Relaxed structures: NbRh3

The amount of Na in NbRh3 was varied, by putting it in place of one Nb atom in cells of 32 and 16 atoms. In each cell the atoms and the lattice relaxed.

NbRh3 (Pm-3m), relaxed in MS-B86bl (VASP):
{"group": "Pm-3m", "cell": {"a": 3.862}, "sites": [["Nb", "1a", 0, 0, 0], ["Rh", "3c", 0, 0.5, 0.5]]}

Na substituting for Nb in NbRh3 (Pm-3m), 12.5% Na, relaxed in r2SCAN (our DFT code):
{"group": "Pm-3m", "cell": {"a": 7.736}, "sites": [["Na", "1a", 0, 0, 0], ["Nb", "1b", 0.5, 0.5, 0.5], ["Nb", "3c", 0, 0.5, 0.5], ["Nb", "3d", 0, 0, 0.5], ["Rh", "12i", 0, 0.254, 0.254], ["Rh", "12j", 0.251, 0.251, 0.5]]}

Na substituting for Nb in NbRh3 (Pm-3m), 12.5% Na, relaxed in PBEsol (our DFT code):
{"group": "Pm-3m", "cell": {"a": 7.694}, "sites": [["Na", "1a", 0, 0, 0], ["Nb", "1b", 0.5, 0.5, 0.5], ["Nb", "3c", 0, 0.5, 0.5], ["Nb", "3d", 0, 0, 0.5], ["Rh", "12i", 0, 0.2538, 0.2538], ["Rh", "12j", 0.2509, 0.2509, 0.5]]}

Na substituting for Nb in NbRh3 (Pm-3m), 12.5% Na, relaxed in LDA (VASP):
{"group": "Pm-3m", "cell": {"a": 7.646}, "sites": [["Na", "1a", 0, 0, 0], ["Nb", "1b", 0.5, 0.5, 0.5], ["Nb", "3c", 0, 0.5, 0.5], ["Nb", "3d", 0, 0, 0.5], ["Rh", "12i", 0, 0.2534, 0.2534], ["Rh", "12j", 0.2508, 0.2508, 0.5]]}

Na substituting for Nb in NbRh3 (Pm-3m), 12.5% Na, relaxed in MS-B86bl (VASP):
{"group": "Pm-3m", "cell": {"a": 7.726}, "sites": [["Na", "1a", 0, 0, 0], ["Nb", "1b", 0.5, 0.5, 0.5], ["Nb", "3c", 0, 0.5, 0.5], ["Nb", "3d", 0, 0, 0.5], ["Rh", "12i", 0, 0.2537, 0.2537], ["Rh", "12j", 0.2508, 0.2508, 0.5]]}

Na substituting for Nb in NbRh3 (Pm-3m), 12.5% Na, relaxed in HSE06 (our DFT code):
{"group": "Pm-3m", "cell": {"a": 7.694}, "sites": [["Na", "1a", 0, 0, 0], ["Nb", "1b", 0.5, 0.5, 0.5], ["Nb", "3c", 0, 0.5, 0.5], ["Nb", "3d", 0, 0, 0.5], ["Rh", "12i", 0, 0.2542, 0.2542], ["Rh", "12j", 0.2509, 0.2509, 0.5]]}

Na substituting for Nb in NbRh3 (Pm-3m), 25% Na, relaxed in r2SCAN (our DFT code):
{"group": "Im-3m", "cell": {"a": 7.738}, "sites": [["Na", "2a", 0, 0, 0], ["Nb", "6b", 0, 0, 0.5], ["Rh", "24h", 0, 0.2534, 0.2534]]}

Na substituting for Nb in NbRh3 (Pm-3m), 25% Na, relaxed in PBEsol (our DFT code):
{"group": "Im-3m", "cell": {"a": 7.696}, "sites": [["Na", "2a", 0, 0, 0], ["Nb", "6b", 0, 0, 0.5], ["Rh", "24h", 0, 0.2533, 0.2533]]}

Na substituting for Nb in NbRh3 (Pm-3m), 25% Na, relaxed in LDA (VASP):
{"group": "Im-3m", "cell": {"a": 7.645}, "sites": [["Na", "2a", 0, 0, 0], ["Nb", "6b", 0, 0, 0.5], ["Rh", "24h", 0, 0.2529, 0.2529]]}

Na substituting for Nb in NbRh3 (Pm-3m), 25% Na, relaxed in SCAN (VASP):
{"group": "Im-3m", "cell": {"a": 7.712}, "sites": [["Na", "2a", 0, 0, 0], ["Nb", "6b", 0, 0, 0.5], ["Rh", "24h", 0, 0.2529, 0.2529]]}

Na substituting for Nb in NbRh3 (Pm-3m), 25% Na, relaxed in MS-B86bl (VASP):
{"group": "Im-3m", "cell": {"a": 7.73}, "sites": [["Na", "2a", 0, 0, 0], ["Nb", "6b", 0, 0, 0.5], ["Rh", "24h", 0, 0.2532, 0.2532]]}

Na substituting for Nb in NbRh3 (Pm-3m), 25% Na, relaxed in HSE06 (our DFT code):
{"group": "Im-3m", "cell": {"a": 7.696}, "sites": [["Na", "2a", 0, 0, 0], ["Nb", "6b", 0, 0, 0.5], ["Rh", "24h", 0, 0.2533, 0.2533]]}
